Relaxed structures: Nb3CrAl2C2

Films of Nb3CrAl2C2 with (11-20) faces were cut to different thicknesses. Each has the bulk's composition, and bare surfaces. Indices refer to the conventional cell of the ordered crystal (P3m1). The in-plane lattice was held at the bulk's, and all atoms relaxed.

The (11-20) surface of Nb3CrAl2C2 (P3m1), 4.6 Å film, relaxed in PBEsol:
24
Lattice="13.4762 0 0 0 5.2635 0 0 0 16.0387" pbc="T T F"
Nb 6.587 0.771 6.523
Nb 8.855 2.633 6.533
C 7.753 4.354 6.514
Al 11.2 0.98 6.631
Al 4.266 2.451 6.644
C 1.284 4.425 6.586
Nb 13.35 2.904 6.706
Cr 2.345 0.723 7.018
Nb 8.956 0.005 8.019
Nb 13.427 0.104 8.019
C 7.709 1.698 8.019
C 1.184 1.909 8.019
Nb 6.524 3.439 8.019
Cr 2.217 3.537 8.019
Al 11.059 3.632 8.019
Al 4.438 5.093 8.019
Cr 2.345 0.723 9.02
Nb 13.35 2.904 9.332
Al 11.2 0.98 9.408
Al 4.266 2.451 9.395
Nb 6.587 0.771 9.516
Nb 8.855 2.633 9.505
C 1.284 4.425 9.453
C 7.753 4.354 9.525

The (11-20) surface of Nb3CrAl2C2 (P3m1), 4.6 Å film, relaxed in r2SCAN:
24
Lattice="13.5621 0 0 0 5.2863 0 0 0 16.0387" pbc="T T F"
Nb 6.637 0.766 6.493
Nb 8.891 2.631 6.519
C 7.8 4.368 6.509
Al 11.271 1.009 6.644
Al 4.299 2.43 6.649
C 1.307 4.447 6.581
Nb 13.436 2.934 6.705
Cr 2.365 0.727 7.015
Nb 9.006 0.003 8.019
Nb 13.516 0.115 8.019
C 7.738 1.689 8.019
C 1.203 1.927 8.019
Nb 6.556 3.444 8.019
Cr 2.238 3.557 8.019
Al 11.128 3.672 8.019
Al 4.464 5.12 8.019
Cr 2.365 0.727 9.023
Nb 13.436 2.934 9.333
Al 11.271 1.009 9.395
Al 4.299 2.43 9.39
Nb 6.637 0.766 9.546
Nb 8.891 2.631 9.519
C 1.307 4.447 9.457
C 7.8 4.368 9.53

The (11-20) surface of Nb3CrAl2C2 (P3m1), 6.1 Å film, spin-polarized, relaxed in PBEsol:
32
Lattice="13.4762 0 0 0 5.2635 0 0 0 17.5581" pbc="T T F"
Nb 6.587 0.815 6.526
Nb 0.057 2.738 6.53
Nb 8.896 2.712 6.482
C 7.734 4.392 6.493
C 1.25 4.393 6.572
Al 11.208 1.056 6.709
Cr 2.234 0.73 6.755
Al 4.234 2.465 6.817
Al 11.195 3.549 7.851
Al 4.283 5.14 7.948
Nb 8.982 0.012 7.999
Nb 13.41 0.024 8.003
C 1.193 1.799 8.002
C 7.77 1.762 7.988
Nb 6.536 3.495 8.024
Cr 2.153 3.518 8.102
Cr 2.153 0.886 9.456
Nb 6.536 0.863 9.534
Al 4.283 2.508 9.61
Nb 8.982 2.644 9.559
Nb 13.41 2.655 9.555
C 1.193 4.431 9.556
C 7.77 4.394 9.57
Al 11.195 0.917 9.707
Al 4.234 5.097 10.741
Cr 2.234 3.362 10.803
Al 11.208 3.688 10.849
Nb 0.057 0.107 11.029
C 1.25 1.761 10.987
Nb 6.587 3.447 11.032
Nb 8.896 0.08 11.076
C 7.734 1.761 11.065

The (11-20) surface of Nb3CrAl2C2 (P3m1), 6.1 Å film, spin-polarized, relaxed in r2SCAN (doubtful):
32
Lattice="13.5621 0 0 0 5.2863 0 0 0 17.5581" pbc="T T F"
Nb 6.707 0.841 6.437
Nb 8.917 2.699 6.437
Nb 13.56 2.765 6.521
C 1.214 4.369 6.543
C 7.795 4.409 6.505
Cr 2.226 0.766 6.597
Al 11.264 1.095 6.813
Al 4.315 2.428 6.912
Al 11.254 3.613 7.816
Al 4.354 5.132 7.857
Nb 9.044 0.006 8.023
Nb 13.484 0.016 8.004
C 1.211 1.811 7.968
C 7.814 1.763 7.977
Nb 6.577 3.513 8.039
Cr 2.172 3.542 8.071
Cr 2.172 0.899 9.487
Nb 6.577 0.87 9.519
Nb 9.044 2.649 9.535
Nb 13.484 2.659 9.555
C 7.814 4.406 9.581
C 1.211 4.454 9.59
Al 11.254 0.97 9.742
Al 4.354 2.489 9.702
Al 4.315 5.071 10.646
Al 11.264 3.738 10.745
Nb 13.56 0.121 11.037
C 1.214 1.726 11.015
Cr 2.226 3.409 10.962
Nb 8.917 0.056 11.121
C 7.795 1.765 11.053
Nb 6.707 3.484 11.121

The (11-20) surface of Nb3CrAl2C2 (P3m1), 7.6 Å film, spin-polarized, relaxed in PBEsol:
40
Lattice="13.4762 0 0 0 5.2635 0 0 0 19.0775" pbc="T T F"
Nb 8.946 2.739 6.503
C 7.721 4.391 6.459
Nb 6.469 0.759 6.577
Nb 0.042 2.771 6.571
C 1.319 4.394 6.575
Al 11.221 1.021 6.653
Cr 2.297 0.721 6.832
Al 4.223 2.539 6.768
Nb 8.972 0.017 7.948
C 7.757 1.757 7.927
Al 11.195 3.543 7.905
Nb 13.431 0.017 7.976
C 1.216 1.789 8.01
Nb 6.532 3.49 7.993
Cr 2.17 3.509 8.108
Al 4.275 5.162 8.109
Al 11.194 0.821 9.539
Cr 2.145 0.9 9.539
Nb 6.554 0.88 9.539
Al 4.227 2.589 9.539
Nb 8.982 2.627 9.539
Nb 13.408 2.637 9.539
C 1.178 4.42 9.539
C 7.779 4.389 9.539
Cr 2.17 3.509 10.969
Al 4.275 5.162 10.968
Nb 8.972 0.017 11.13
Nb 13.431 0.017 11.102
C 1.216 1.789 11.067
Nb 6.532 3.49 11.084
C 7.757 1.757 11.15
Al 11.195 3.543 11.172
Cr 2.297 0.721 12.246
Al 4.223 2.539 12.31
Al 11.221 1.021 12.424
Nb 6.469 0.759 12.5
Nb 0.042 2.771 12.507
C 1.319 4.394 12.503
Nb 8.946 2.739 12.574
C 7.721 4.391 12.618

The (11-20) surface of Nb3CrAl2C2 (P3m1), 7.6 Å film, spin-polarized, relaxed in r2SCAN (doubtful):
40
Lattice="13.5621 0 0 0 5.2863 0 0 0 19.0775" pbc="T T F"
Nb 8.971 2.719 6.441
C 7.789 4.409 6.444
Nb 6.615 0.815 6.489
C 1.252 4.342 6.536
Nb 13.512 2.773 6.557
Cr 2.312 0.736 6.655
Al 11.274 1.029 6.684
Al 4.309 2.531 6.803
Nb 9.033 0.026 7.947
C 7.821 1.776 7.941
Al 11.234 3.583 7.9
Nb 13.504 0 7.958
C 1.204 1.799 7.953
Cr 2.173 3.506 8.047
Nb 6.597 3.515 7.976
Al 4.358 5.19 8.074
Al 11.272 0.789 9.539
Cr 2.124 0.936 9.539
Nb 6.597 0.895 9.539
Al 4.301 2.63 9.539
Nb 9.065 2.645 9.539
Nb 13.434 2.681 9.539
C 1.225 4.436 9.539
C 7.832 4.41 9.539
Cr 2.173 3.506 11.03
Al 4.358 5.19 11.003
Nb 9.033 0.026 11.13
Nb 13.504 0 11.119
C 1.204 1.799 11.125
C 7.821 1.776 11.136
Nb 6.597 3.515 11.101
Al 11.234 3.583 11.178
Al 4.309 2.531 12.275
Cr 2.312 0.736 12.422
Al 11.274 1.029 12.393
Nb 13.512 2.773 12.52
C 1.252 4.342 12.541
Nb 6.615 0.815 12.589
Nb 8.971 2.719 12.636
C 7.789 4.409 12.634
